Computed properties of NaCuAlS3 (Imm2)

NaCuAlS3 was built from NaCuInS3 (Imm2; itself made from Sr2CuO3 by substitution) by replacing In by Al.

We optimised the atoms and lattice with plane-wave PBE in VASP, keeping the symmetry. For comparison we relaxed it with the machine-learned potential MACE-MPA-0.

Computing times, on virtual CPUs of a shared server
Method | k-points | One run
PBE (VASP) | 9×9×9 | 3.9 min on 2 CPUs
MACE-MPA-0 | n/a | under 1 s on 1 CPU
One run is the wall time to compute the 6-atom cell from scratch, at fixed geometry with those k-points, plus any analysis of its bands, orbitals and charges, which differs between methods.

A machine-learned potential finds that this structure, once disturbed, distorts and gains at least 260 meV per atom. The density of states is a broadened average over interpolated bands, and can be 20% or more from the value at the Fermi level itself. The formation energy's elemental references include the S8 molecule.

The crystal is orthorhombic (Imm2). Its primitive cell in JSON:
{"lattice_angstrom": [[-3.5014, 0.0, 0.0], [0.0, 4.5927, 0.0], [1.7507, -2.2963, -6.8035]], "species": ["Na", "S", "S", "S", "Cu", "Al"], "fractional": [[0.6489, 0.1489, 0.2978], [0.9718, 0.9718, 0.9437], [0.8445, 0.3445, 0.689], [0.1798, 0.6798, 0.3596], [0.0091, 0.5091, 0.0183], [0.3459, 0.8459, 0.6917]]}

At 0 K, MACE-MPA-0 finds it unstable, with imaginary vibration at the zone centre (down to 245i cm⁻¹).

Property | Method and value
Formation energy (eV/atom) | PBE gives −0.461, MACE-MPA-0 gives −0.505
Volume per atom (Å³) | PBE gives 18.23, MACE-MPA-0 gives 18.46
Density of states at E_F (states/eV per atom) | PBE gives 0.30

It has no band gap in PBE, and the states at the Fermi level are mainly S p and Cu d.